Relaxed structures: Ni2AgAl3

One point defect at a time was put into Ni2AgAl3: Al vacancy (8-fold site); Ni-on-Ag antisite; N interstitial. The perfect cell has 24 atoms. Its lattice was held, and the atoms relaxed.

Ni2AgAl3 (P4/mmm), relaxed in r2SCAN:
{"group": "P4/mmm", "cell": {"a": 2.872, "c": 9.597}, "sites": [["Ag", "1a", 0, 0, 0], ["Al", "1d", 0.5, 0.5, 0.5], ["Al", "2h", 0.5, 0.5, 0.2041], ["Ni", "2g", 0, 0, 0.3492]]}

A neutral Al vacancy (8-fold site) in Ni2AgAl3 (P4/mmm), 24-atom cell, relaxed in r2SCAN:
{"group": "I4/mmm", "cell": {"a": 5.743, "c": 19.194}, "sites": [["Ag", "8f", 0.25, 0.25, 0.25], ["Al", "2a", 0, 0, 0], ["Al", "4c", 0, 0.5, 0], ["Al", "4e", 0, 0, 0.1465], ["Al", "4e", 0, 0, 0.3563], ["Al", "8g", 0, 0.5, 0.1467], ["Ni", "16m", 0.249, 0.249, 0.0748]]}

A neutral Al vacancy (8-fold site) in Ni2AgAl3 (P4/mmm), 24-atom cell, relaxed in PBEsol:
{"group": "I4/mmm", "cell": {"a": 5.749, "c": 19.02}, "sites": [["Ag", "8f", 0.25, 0.25, 0.25], ["Al", "2a", 0, 0, 0], ["Al", "4c", 0, 0.5, 0], ["Al", "4e", 0, 0, 0.1477], ["Al", "4e", 0, 0, 0.3559], ["Al", "8g", 0, 0.5, 0.1479], ["Ni", "16m", 0.2489, 0.2489, 0.0751]]}

A neutral Ni-on-Ag antisite in Ni2AgAl3 (P4/mmm), 24-atom cell, relaxed in r2SCAN:
{"group": "I4/mmm", "cell": {"a": 5.743, "c": 19.194}, "sites": [["Ag", "2b", 0, 0, 0.5], ["Ag", "4c", 0, 0.5, 0], ["Al", "8f", 0.25, 0.25, 0.25], ["Al", "16m", 0.2429, 0.2429, 0.0982], ["Ni", "2a", 0, 0, 0], ["Ni", "4e", 0, 0, 0.1752], ["Ni", "4e", 0, 0, 0.3305], ["Ni", "8g", 0, 0.5, 0.1738]]}

A neutral Ni-on-Ag antisite in Ni2AgAl3 (P4/mmm), 24-atom cell, relaxed in PBEsol:
{"group": "I4/mmm", "cell": {"a": 5.749, "c": 19.02}, "sites": [["Ag", "2b", 0, 0, 0.5], ["Ag", "4c", 0, 0.5, 0], ["Al", "8f", 0.25, 0.25, 0.25], ["Al", "16m", 0.243, 0.243, 0.0973], ["Ni", "2a", 0, 0, 0], ["Ni", "4e", 0, 0, 0.1748], ["Ni", "4e", 0, 0, 0.3307], ["Ni", "8g", 0, 0.5, 0.1733]]}

A neutral N interstitial in Ni2AgAl3 (P4/mmm), 24-atom cell, relaxed in r2SCAN:
{"group": "I4mm", "cell": {"a": 5.743, "c": 19.194}, "sites": [["Ag", "2a", 0, 0, 0.0308], ["Ag", "2a", 0, 0, 0.4946], ["Ag", "4b", 0, 0.5, 0.0055], ["Al", "8c", 0.2389, 0.2389, 0.6069], ["Al", "8c", 0.2419, 0.2419, 0.2521], ["Al", "8c", 0.242, 0.242, 0.8995], ["N", "2a", 0, 0, 0.9149], ["Ni", "2a", 0, 0, 0.1735], ["Ni", "2a", 0, 0, 0.3337], ["Ni", "2a", 0, 0, 0.6825], ["Ni", "2a", 0, 0, 0.813], ["Ni", "4b", 0, 0.5, 0.1789], ["Ni", "4b", 0, 0.5, 0.3272]]}

A neutral N interstitial in Ni2AgAl3 (P4/mmm), 24-atom cell, relaxed in PBEsol:
{"group": "I4mm", "cell": {"a": 5.749, "c": 19.02}, "sites": [["Ag", "2a", 0, 0, 0.0303], ["Ag", "2a", 0, 0, 0.4954], ["Ag", "4b", 0, 0.5, 0.0047], ["Al", "8c", 0.2392, 0.2392, 0.6058], ["Al", "8c", 0.2419, 0.2419, 0.2521], ["Al", "8c", 0.2425, 0.2425, 0.9009], ["N", "2a", 0, 0, 0.9148], ["Ni", "2a", 0, 0, 0.1732], ["Ni", "2a", 0, 0, 0.334], ["Ni", "2a", 0, 0, 0.6816], ["Ni", "2a", 0, 0, 0.8128], ["Ni", "4b", 0, 0.5, 0.1786], ["Ni", "4b", 0, 0.5, 0.3279]]}
